Relaxed structures: Na2NBr

In Na2NBr, every Br atom was replaced by Cl or I. Each began in the structure of Na2NBr, and the atoms and the lattice relaxed within its symmetry.

Na2NBr (P-6m2), relaxed in LDA (SIESTA):
{"group": "P-6m2", "cell": {"a": 3.891, "c": 11.708}, "sites": [["Br", "2h", "1/3", "2/3", 0.1574], ["N", "2g", 0, 0, 0.4445], ["Na", "1a", 0, 0, 0], ["Na", "1d", "1/3", "2/3", 0.5], ["Na", "2i", "2/3", "1/3", 0.308]]}

Na2NCl (P-6m2), unstable to distortion according to a learned potential, relaxed in r2SCAN (VASP):
{"group": "P-6m2", "cell": {"a": 3.869, "c": 11.399}, "sites": [["Cl", "2h", "1/3", "2/3", 0.153], ["N", "2g", 0, 0, 0.444], ["Na", "1a", 0, 0, 0], ["Na", "1d", "1/3", "2/3", 0.5], ["Na", "2i", "2/3", "1/3", 0.2972]]}

Na2NCl (P-6m2), unstable to distortion according to a learned potential, relaxed in PBEsol (VASP):
{"group": "P-6m2", "cell": {"a": 3.884, "c": 11.477}, "sites": [["Cl", "2h", "1/3", "2/3", 0.1517], ["N", "2g", 0, 0, 0.4446], ["Na", "1a", 0, 0, 0], ["Na", "1d", "1/3", "2/3", 0.5], ["Na", "2i", "2/3", "1/3", 0.2958]]}

Na2NCl (P-6m2), unstable to distortion according to a learned potential, relaxed in LDA (SIESTA):
{"group": "P-6m2", "cell": {"a": 3.8, "c": 11.176}, "sites": [["Cl", "2h", "1/3", "2/3", 0.1531], ["N", "2g", 0, 0, 0.4418], ["Na", "1a", 0, 0, 0], ["Na", "1d", "1/3", "2/3", 0.5], ["Na", "2i", "2/3", "1/3", 0.2984]]}

Na2NI (P-6m2), relaxed in PBEsol (VASP):
{"group": "P-6m2", "cell": {"a": 4.139, "c": 12.914}, "sites": [["I", "2h", "1/3", "2/3", 0.1609], ["N", "2g", 0, 0, 0.4511], ["Na", "1a", 0, 0, 0], ["Na", "1d", "1/3", "2/3", 0.5], ["Na", "2i", "2/3", "1/3", 0.3168]]}

Na2NI (P-6m2), relaxed in LDA (SIESTA):
{"group": "P-6m2", "cell": {"a": 4.053, "c": 12.499}, "sites": [["I", "2h", "1/3", "2/3", 0.1635], ["N", "2g", 0, 0, 0.4481], ["Na", "1a", 0, 0, 0], ["Na", "1d", "1/3", "2/3", 0.5], ["Na", "2i", "2/3", "1/3", 0.3211]]}

Na2NI (P-6m2), held on the lattice of Na2NBr, relaxed in r2SCAN (VASP):
{"group": "P-6m2", "cell": {"a": 3.971, "c": 11.963}, "sites": [["I", "2h", "1/3", "2/3", 0.1659], ["N", "2g", 0, 0, 0.4466], ["Na", "1a", 0, 0, 0], ["Na", "1d", "1/3", "2/3", 0.5], ["Na", "2i", "2/3", "1/3", 0.3251]]}

Na2NI (P-6m2), held on the lattice of Na2NBr, relaxed in PBEsol (VASP):
{"group": "P-6m2", "cell": {"a": 3.981, "c": 12.041}, "sites": [["I", "2h", "1/3", "2/3", 0.1645], ["N", "2g", 0, 0, 0.4471], ["Na", "1a", 0, 0, 0], ["Na", "1d", "1/3", "2/3", 0.5], ["Na", "2i", "2/3", "1/3", 0.3233]]}

Na2NI (P-6m2), held on the lattice of Na2NBr, relaxed in LDA (SIESTA):
{"group": "P-6m2", "cell": {"a": 3.891, "c": 11.708}, "sites": [["I", "2h", "1/3", "2/3", 0.1664], ["N", "2g", 0, 0, 0.4443], ["Na", "1a", 0, 0, 0], ["Na", "1d", "1/3", "2/3", 0.5], ["Na", "2i", "2/3", "1/3", 0.3262]]}
